Relaxed structures: CoNiGeSi

Films of CoNiGeSi with (110) faces were cut to different thicknesses. Each has the bulk's composition, and bare surfaces. Indices refer to the conventional cell of the ordered crystal (Pmm2). On the tetragonal axes of the simpler crystal in which Si and Ge aren't told apart, (110) is of the type {110}. The in-plane lattice was held at the bulk's, and all atoms relaxed.

CoNiGeSi (Pmm2), spin-polarized, relaxed in PBEsol (VASP):
{"group": "Pmm2", "cell": {"a": 2.97, "b": 3.347, "c": 4.76}, "sites": [["Co", "1a", 0, 0, 0.3426], ["Ge", "1d", 0.5, 0.5, 0.1623], ["Ni", "1d", 0.5, 0.5, 0.6626], ["Si", "1a", 0, 0, 0.8325]]}

The (110) surface of CoNiGeSi (Pmm2), 4.4 Å film, spin-polarized, relaxed in PBEsol (VASP):
8
Lattice="4.4746 0 0 0 4.7598 0 0 0 15.2245" pbc="T T F"
Ge 4.132 3.991 6.284
Ni 4.132 1.6 6.457
Si 1.895 0.781 6.62
Co 1.895 3.148 6.739
Co 4.132 3.148 8.486
Si 4.132 0.781 8.604
Ni 1.895 1.6 8.767
Ge 1.895 3.991 8.94

The (110) surface of CoNiGeSi (Pmm2), 6.7 Å film, spin-polarized, relaxed in PBEsol (VASP):
12
Lattice="4.4746 0 0 0 4.7598 0 0 0 17.4489" pbc="T T F"
Ge 4.077 3.966 6.389
Si 1.84 0.79 6.516
Ni 4.079 1.592 6.595
Co 1.844 3.138 6.623
Si 4.018 0.773 8.724
Ni 1.781 1.615 8.724
Co 4.018 3.173 8.724
Ge 1.781 4.027 8.724
Co 1.718 3.138 10.826
Si 1.721 0.79 10.933
Ni 3.957 1.592 10.854
Ge 3.959 3.966 11.06

The (110) surface of CoNiGeSi (Pmm2), 8.9 Å film, spin-polarized, relaxed in PBEsol (VASP):
16
Lattice="4.4746 0 0 0 4.7598 0 0 0 19.6734" pbc="T T F"
Ge 3.907 3.962 6.292
Ni 3.907 1.589 6.464
Si 1.67 0.815 6.613
Co 1.67 3.127 6.691
Si 3.906 0.781 8.583
Co 3.906 3.161 8.569
Ge 1.669 3.994 8.82
Ni 1.669 1.609 8.918
Ni 3.901 1.609 10.755
Ge 3.902 3.994 10.853
Si 1.664 0.781 11.091
Co 1.664 3.161 11.104
Co 3.9 3.127 12.982
Si 3.901 0.815 13.061
Ni 1.663 1.589 13.209
Ge 1.663 3.962 13.382
